Ta2Nb4As3Sb3 (Cm)

This crystal was derived from Ta2Nb4As3P3 (Cm; itself made from NbP by substitution) by replacing P by Sb.

How was it computed?
VASP relaxed the cell in r2SCAN, with PBE PAW potentials (As, Nb_sv, Sb, Ta_pv), a 520 eV cutoff, Gaussian smearing of 0.1 eV. A copy was also relaxed with PBEsol (VASP) and the machine-learned potential PET-OMAD-S.

Computing times, on virtual CPUs of a shared Intel Xeon server
Method | k-points | One run
r2SCAN (VASP) | 10×10×3 | 4.1 min on 8 CPUs
PBEsol (VASP) | 10×10×3 | 3.2 min on 6 CPUs
PET-OMAD-S | n/a | under 1 s on 1 CPU
One run is the wall time to compute the 12-atom cell from scratch, at fixed geometry with those k-points, plus any analysis of its bands, orbitals and charges, which differs between methods.

The density of states is a broadened average over interpolated bands, and can be 20% or more from the value at the Fermi level itself.

What does the calculation predict?
Method | Formation energy (eV/atom) | Volume per atom (Å³) | Bulk modulus (GPa) | Density of states within 0.4 eV of E_F (states/eV per atom)
r2SCAN | −0.413 | 19.38 | n/a | 0.31
PBEsol | −0.393 | 18.93 | n/a | 0.32
PET-OMAD-S | −0.409 | 18.98 | 150 | n/a

It has no band gap in r2SCAN, and the states at the Fermi level are mainly Nb d and Ta d.

What is known of its stability?
At 0 K, PET-OMAD-S finds no imaginary vibration in a supercell of 48 atoms.

Where are the atoms?
data_Ta2Nb4As3Sb3
_symmetry_space_group_name_H-M 'Cm'
_symmetry_Int_Tables_number 8
_cell_length_a 12.652
_cell_length_b 3.551
_cell_length_c 10.803
_cell_angle_alpha 90
_cell_angle_beta 106.55
_cell_angle_gamma 90
loop_
_atom_site_label
_atom_site_fract_x
_atom_site_fract_y
_atom_site_fract_z
Sb1 0.0843 0 0.028
Sb2 0.083 0 0.3606
Sb3 0.0832 0 0.6948
As1 0.8319 0 0.1104
As2 0.8319 0 0.4442
As3 0.8315 0 0.7773
Nb1 0.2603 0 0.2541
Nb2 0.4904 0 0.4966
Nb3 0.2594 0 0.5861
Nb4 0.4899 0 0.831
Ta1 0.4892 0 0.1621
Ta2 0.2609 0 0.9201